Tetragonal Mg5O2Te3 from first principles

This crystal was derived from Zn5S2Te3 (I-4m2; itself made from ZnTe by substitution) by replacing Zn by Mg, then replacing S by O.

How was it computed?
Structure relaxed by r2SCAN in our DFT code. Relaxed separately: the hybrid HSE06 (our DFT code) and PBEsol (our DFT code).

Computing times, on virtual CPUs of a shared AMD EPYC server
Method | k-points | One run
r2SCAN (our DFT code) | 6×6×6 | 66 s on 1 CPU
PBEsol (our DFT code) | 6×6×6 | 49 s on 1 CPU
r2SCAN+D4 (our DFT code) | 6×6×6 | 35 s on 1 CPU
rMS-RPBEl (VASP) | 6×6×6 | not given
HSE06 (our DFT code) | 4×4×4 | 62 s on 2 CPUs
HISS (our DFT code) | 4×4×4 | 63 s on 2 CPUs
One run is the wall time to compute the 10-atom cell from scratch, at fixed geometry with those k-points, plus any analysis of its bands, orbitals and charges, which differs between methods. Semilocal runs correct the energies, forces and stresses of HSE06 (our DFT code) and HISS (our DFT code) for a coarse k-mesh, and a single run's time leaves them out.

A machine-learned potential finds that this structure, once disturbed, distorts and gains at least 125 meV per atom. Spin-orbit coupling is left out of the properties listed below, though the crystal holds Te. The HSE06 k-mesh is coarse, which can put its gap about 0.05 eV off.

Where are the atoms?
The crystal is tetragonal (I-4m2). Its primitive cell in extended XYZ format, in Å:
10
Lattice="0 -4.0359 0 -4.0359 0 0 2.0179 -2.0179 -13.8307" pbc="T T T"
O -2.018 -4.036 -0.489
O -2.018 -4.036 -13.342
Mg -2.018 -2.018 0
Mg 0 -4.036 -1.397
Mg -2.018 -2.018 -5.084
Mg 0 -4.036 -8.746
Mg -2.018 -2.018 -12.433
Te 0 -2.018 -3.254
Te -2.018 -4.036 -6.915
Te 0 -2.018 -10.577

What is known of its stability?
At 0 K, r2SCAN finds a vibration that is very soft or unstable, though HSE06 finds no imaginary vibration at the zone centre.

What does the calculation predict?
Property | Method and value
Band gap (eV) | r2SCAN gives 1.81, HSE06 gives 2.03, PBEsol gives 1.10
Formation energy (eV/atom) | r2SCAN gives −1.536, HSE06 gives −1.462, PBEsol gives −1.352
Volume per atom (Å³) | r2SCAN gives 22.53, HSE06 gives 22.45, PBEsol gives 22.36
Bulk modulus (GPa) | HSE06 gives 59, PBEsol gives 57

In r2SCAN the gap is indirect; the valence edge is mainly Te p. The hybrid HISS in our DFT code disagrees on the band gap, giving 2.56 eV. Local-orbital PBEsol in the program CP2K has no result, as its relaxation didn't settle in 14 steps.